Orthorhombic RuCo2Ir from first principles

This crystal was derived from RuCo2Ni (Imm2; itself made from Co by substitution) by replacing Ni by Ir.

PBEsol: plane-wave DFT (VASP), gave the structure
PET-OMat-S: machine-learned potential, relaxed for itself

Computing times, on virtual CPUs of a shared server
Method | k-points | Work | Runs | Total CPU time
PBEsol (VASP) | 16×16×16 | 5 cells of 4 atoms, relaxed | 46 | 9.8 h
PET-OMat-S | n/a | 5 cells of 4 atoms, relaxed, some with phonons and elastic constants | 170 | 1.6 min
This crystal was computed as one of a series. A total includes any relaxation, mostly from another method's geometry, and further runs for band edges, spin states, other properties or references, whose cells and meshes can differ.

The Fermi velocity is from interpolated bands, which at times puts it 10 to 20% too low. The density of states is a broadened average over interpolated bands, and can be 20% or more from the value at the Fermi level itself. Bulk RuCo2Ir was computed with parallel spins. At its relaxed geometry under PBEsol, the lower of two antiparallel starts ends about 35 meV per magnetic atom lower, so the moment, gap and stability given are not the ground state's.

The crystal is orthorhombic (Imm2). Its primitive cell in POSCAR format:
RuCo2Ir
1.0
-2.6302 0 0
0 0 -4.5593
1.3151 -4.0358 -2.2796
Co Ir Ru
2 1 1
Direct
0.2495 0.4173 0.499
0.7505 0.9163 0.501
0 0.3328 0
0.5 0.8336 0

Formation energy (eV/atom): PBEsol gives 0.074, PET-OMat-S gives 0.076
Spin moment per atom (μB): PBEsol gives 0.50
Volume per atom (Å³): PBEsol gives 12.10, PET-OMat-S gives 12.58
Bulk modulus (GPa): PET-OMat-S gives 202
Density of states at E_F (states/eV per atom): PBEsol gives 1.16
Mean Fermi velocity (10⁵ m/s): PBEsol gives 3.3

It has no band gap in PBEsol, and the states at the Fermi level are mainly Co d and Ru d.

At 0 K, PET-OMat-S finds no imaginary vibration in a supercell of 64 atoms. In PBEsol it is unstable against its elements.